Relaxed structures: KNbO3

In KNbO3, one K atom in 9 was replaced by Cs or Eu. All runs used one cell of 45 atoms, in which the atoms and the lattice relaxed.

Cs substituting for K in KNbO3 (R3m), 1 in 9, relaxed in PBEsol:
{"group": "R3", "cell": {"a": 9.844, "c": 20.948}, "sites": [["Cs", "3a", 0, 0, 0.0013], ["K", "3a", 0, 0, 0.3338], ["K", "3a", 0, 0, 0.6666], ["K", "9b", 0.0002, 0.668, 0.1111], ["K", "9b", 0.0013, 0.3343, 0.5557], ["Nb", "3a", 0, 0, 0.1639], ["Nb", "3a", 0, 0, 0.4963], ["Nb", "3a", 0, 0, 0.8288], ["Nb", "9b", 0.0001, 0.3358, 0.0521], ["Nb", "9b", 0.0025, 0.669, 0.2737], ["O", "9b", 0.0005, 0.8281, 0.8921], ["O", "9b", 0.0026, 0.167, 0.4503], ["O", "9b", 0.0028, 0.8351, 0.2286], ["O", "9b", 0.0059, 0.5007, 0.3387], ["O", "9b", 0.1659, 0.8325, 0.3393], ["O", "9b", 0.1661, 0.4987, 0.7852], ["O", "9b", 0.1661, 0.0018, 0.7829], ["O", "9b", 0.1676, 0.3392, 0.0057], ["O", "9b", 0.1683, 0.67, 0.2278]]}

Eu substituting for K in KNbO3 (R3m), 1 in 9, spin-polarized, relaxed in PBEsol:
{"group": "R3", "cell": {"a": 9.767, "c": 20.717}, "sites": [["Eu", "3a", 0, 0, 0.0026], ["K", "3a", 0, 0, 0.3359], ["K", "3a", 0, 0, 0.6694], ["K", "9b", 0.0004, 0.3343, 0.8913], ["K", "9b", 0.001, 0.6672, 0.4474], ["Nb", "3a", 0, 0, 0.1699], ["Nb", "3a", 0, 0, 0.5027], ["Nb", "3a", 0, 0, 0.8354], ["Nb", "9b", 0.0004, 0.3322, 0.3919], ["Nb", "9b", 0.0015, 0.6671, 0.2801], ["O", "9b", 0, 0.5, 0.0027], ["O", "9b", 0.0008, 0.1625, 0.1108], ["O", "9b", 0.0017, 0.1682, 0.781], ["O", "9b", 0.0025, 0.8343, 0.5584], ["O", "9b", 0.0082, 0.5038, 0.6691], ["O", "9b", 0.1625, 0.1617, 0.8946], ["O", "9b", 0.1668, 0.6684, 0.891], ["O", "9b", 0.1677, 0.4985, 0.1136], ["O", "9b", 0.1705, 0.829, 0.6696]]}
